Relaxed structures: Ge4SiC

One point defect at a time was put into Ge4SiC: C vacancy; Si-on-Ge antisite (next to 2 Ge and 2 Si); Si interstitial. The perfect cell has 30 atoms. Its lattice was held, and the atoms relaxed.

A neutral C vacancy in Ge4SiC (I-4m2), 30-atom cell, relaxed in r2SCAN:
{"group": "I-4", "cell": {"a": 8.308, "c": 15.96}, "sites": [["C", "8g", 0.0859, 0.2963, 0.4981], ["Ge", "4e", 0, 0, 0.3377], ["Ge", "4f", 0, 0.5, 0.0695], ["Ge", "8g", 0.0934, 0.2983, 0.8419], ["Ge", "8g", 0.104, 0.8034, 0.5667], ["Ge", "8g", 0.1066, 0.294, 0.1604], ["Ge", "8g", 0.1067, 0.7866, 0.9457], ["Si", "2d", 0, 0.5, 0.75], ["Si", "8g", 0.0991, 0.8024, 0.2473]]}

A neutral C vacancy in Ge4SiC (I-4m2), 30-atom cell, relaxed in PBEsol:
{"group": "I-4", "cell": {"a": 8.291, "c": 15.981}, "sites": [["C", "8g", 0.0859, 0.2963, 0.4977], ["Ge", "4e", 0, 0, 0.3376], ["Ge", "4f", 0, 0.5, 0.0691], ["Ge", "8g", 0.091, 0.2976, 0.8424], ["Ge", "8g", 0.1036, 0.8028, 0.566], ["Ge", "8g", 0.1053, 0.7902, 0.949], ["Ge", "8g", 0.1077, 0.2921, 0.1601], ["Si", "2d", 0, 0.5, 0.75], ["Si", "8g", 0.0995, 0.8021, 0.247]]}

A neutral Si-on-Ge antisite (next to 2 Ge and 2 Si) in Ge4SiC (I-4m2), 30-atom cell, relaxed in r2SCAN:
30
Lattice="7.4305 -3.7152 0 3.7152 7.4305 0 -5.5729 -1.8576 7.9801" pbc="T T T"
C 3.715 3.715 -0.001
Ge 3.712 -1.863 1.068
Ge 7.434 -1.852 1.068
Ge 3.717 1.853 1.064
Ge 7.43 1.858 1.066
Ge 3.714 5.577 1.064
Ge 1.853 -1.861 2.57
Ge 5.573 -1.858 2.562
Ge 1.863 1.861 2.57
Ge 5.571 1.863 2.569
Ge 1.859 5.568 2.569
Si -1.864 0 3.987
Si 1.858 0 3.99
Si 5.579 0 3.987
Si 1.886 3.715 4.01
Si 5.544 3.716 4.01
Ge 3.708 -3.712 5.414
Ge -0.004 -0.009 5.413
Ge 3.719 0.009 5.413
Ge 0.007 3.712 5.414
Si 3.715 3.715 5.422
Ge -3.715 -1.858 6.912
Ge -0.002 -1.881 6.899
Ge 3.716 -1.853 6.913
Ge -0.001 1.853 6.913
Ge 3.717 1.881 6.899
C 1.859 -5.566 7.976
C -1.859 -1.865 7.976
C 1.855 -1.858 7.977
C 1.86 1.858 7.977

A neutral Si-on-Ge antisite (next to 2 Ge and 2 Si) in Ge4SiC (I-4m2), 30-atom cell, relaxed in PBEsol:
30
Lattice="7.4159 -3.708 0 3.708 7.4159 0 -5.562 -1.854 7.9907" pbc="T T T"
Ge 3.704 -1.86 1.056
Ge 7.419 -1.848 1.056
Ge 3.71 1.849 1.052
Ge 7.416 1.854 1.055
Ge 3.706 5.567 1.052
Ge 1.848 -1.858 2.57
Ge 5.562 -1.854 2.561
Ge 1.86 1.858 2.57
Ge 5.56 1.86 2.569
Ge 1.856 5.556 2.569
Si -1.861 0.001 3.992
Si 1.854 0 3.995
Si 5.569 0 3.992
Si 1.886 3.707 4.017
Si 5.53 3.709 4.017
Ge 3.699 -3.704 5.424
Ge -0.005 -0.009 5.424
Ge 3.713 0.009 5.424
Ge 0.009 3.704 5.424
Si 3.708 3.708 5.435
Ge -3.708 -1.854 6.933
Ge -0.002 -1.878 6.921
Ge 3.709 -1.848 6.935
Ge -0.001 1.848 6.935
Ge 3.71 1.878 6.921
C 1.856 -5.555 7.987
C -1.856 -1.861 7.987
C 1.85 -1.854 7.987
C -1.854 1.854 7.99
C 1.858 1.854 7.987

A neutral Si interstitial in Ge4SiC (I-4m2), 30-atom cell, relaxed in r2SCAN:
31
Lattice="7.4305 -3.7152 0 3.7152 7.4305 0 -5.5729 -1.8576 7.9801" pbc="T T T"
Ge 7.523 -2.054 0.997
Ge 3.607 -1.461 1.027
Ge 3.743 1.985 0.973
Ge 3.771 5.569 1.089
Ge 7.504 1.271 1.185
Ge 5.572 -1.96 2.38
Ge 1.927 1.832 2.521
Ge 5.585 1.881 2.471
Ge 1.88 -1.739 2.657
Ge 1.945 5.485 2.652
Si 5.594 -0.051 3.786
Si 5.685 3.737 3.92
Si -1.797 0.002 3.967
Si 1.989 3.594 4.036
Si 1.896 0.111 4.091
Ge -0.003 3.752 5.249
Ge 3.787 -3.688 5.371
Ge 3.854 -0.008 5.375
Ge 3.872 3.637 5.43
Ge 0.039 0.104 5.502
Ge -3.494 -1.854 6.815
Si 4.419 1.797 6.792
Ge 0.07 -1.876 6.882
Ge 3.656 -1.864 6.893
Ge -0.362 2.055 6.891
C 1.888 -2.157 7.941
C -5.219 -1.963 7.916
C -1.751 -1.645 7.906
Ge 2.456 1.371 7.946
C 1.142 2.63 7.941
C -2.045 1.94 7.976

A neutral Si interstitial in Ge4SiC (I-4m2), 30-atom cell, relaxed in PBEsol:
31
Lattice="7.4159 -3.708 0 3.708 7.4159 0 -5.562 -1.854 7.9907" pbc="T T T"
Ge 7.507 -2.068 0.984
Ge 3.596 -1.445 1.026
Ge 3.735 1.993 0.955
Ge 3.764 5.561 1.081
Ge 7.484 1.248 1.2
Ge 5.554 -1.982 2.366
Ge 1.924 1.828 2.51
Ge 5.561 1.886 2.473
Ge 1.871 -1.731 2.668
Ge 1.945 5.479 2.66
Si 5.577 -0.064 3.768
Si 5.674 3.73 3.933
Si -1.787 0.004 3.986
Si 1.99 3.579 4.039
Si 1.894 0.124 4.101
Ge -0.009 3.749 5.241
Ge 3.779 -3.676 5.39
Ge 3.852 -0.009 5.381
Ge 3.863 3.627 5.446
Ge 0.048 0.112 5.524
Ge -3.47 -1.858 6.828
Si 4.434 1.789 6.799
Ge 0.074 -1.871 6.902
Ge 3.63 -1.851 6.917
Ge -0.377 2.062 6.902
C -5.187 -1.973 7.928
C -1.735 -1.632 7.913
C 1.133 2.636 7.947
C 1.874 -2.165 7.953
Ge 2.458 1.365 7.965
C -2.057 1.946 7.988
